Crystal record: Ti3Hf2C2N3 (Cm)

The starting structure is that of TiN (Fm-3m), with 2/5 of the Ti replaced by Hf and 2/5 of the N replaced by C in one ordered arrangement.

PBEsol: plane-wave DFT (Quantum ESPRESSO), gave the structure
SevenNet-0: machine-learned potential, relaxed for itself

Computing times, on virtual CPUs of a shared server
Method | k-points | One run
PBEsol (Quantum ESPRESSO) | 11×11×11 | 3.6 min on 16 CPUs
SevenNet-0 | n/a | under 1 s on 1 CPU
One run is the wall time to compute the 10-atom cell from scratch, at fixed geometry with those k-points, plus any analysis of its bands, orbitals and charges, which differs between methods.

The density of states is a broadened average over interpolated bands, and can be 20% or more from the value at the Fermi level itself. The formation energy's elemental references include diamond-cubic C.

Formation energy (eV/atom): PBEsol gives −1.562, SevenNet-0 gives −1.478
Volume per atom (Å³): PBEsol gives 10.48, SevenNet-0 gives 10.77
Bulk modulus (GPa): SevenNet-0 gives 259
Density of states at E_F (states/eV per atom): PBEsol gives 0.30

It has no band gap in PBEsol, and the states at the Fermi level are mainly Ti d.

At 0 K, SevenNet-0 finds no imaginary vibration in a supercell of 80 atoms.

data_Ti3Hf2C2N3
_symmetry_space_group_name_H-M 'Cm'
_symmetry_Int_Tables_number 8
_cell_length_a 10.219
_cell_length_b 3.09
_cell_length_c 7.584
_cell_angle_alpha 90
_cell_angle_beta 118.95
_cell_angle_gamma 90
loop_
_atom_site_label
_atom_site_fract_x
_atom_site_fract_y
_atom_site_fract_z
C1 0.3995 0 0.1018
C2 0.595 0 0.9022
N1 0.8057 0 0.6985
N2 0.9948 0 0.4978
N3 0.2043 0 0.3011
Ti1 0.9983 0 0.999
Ti2 0.4061 0 0.6078
Ti3 0.7962 0 0.1936
Hf1 0.2011 0 0.803
Hf2 0.599 0 0.3953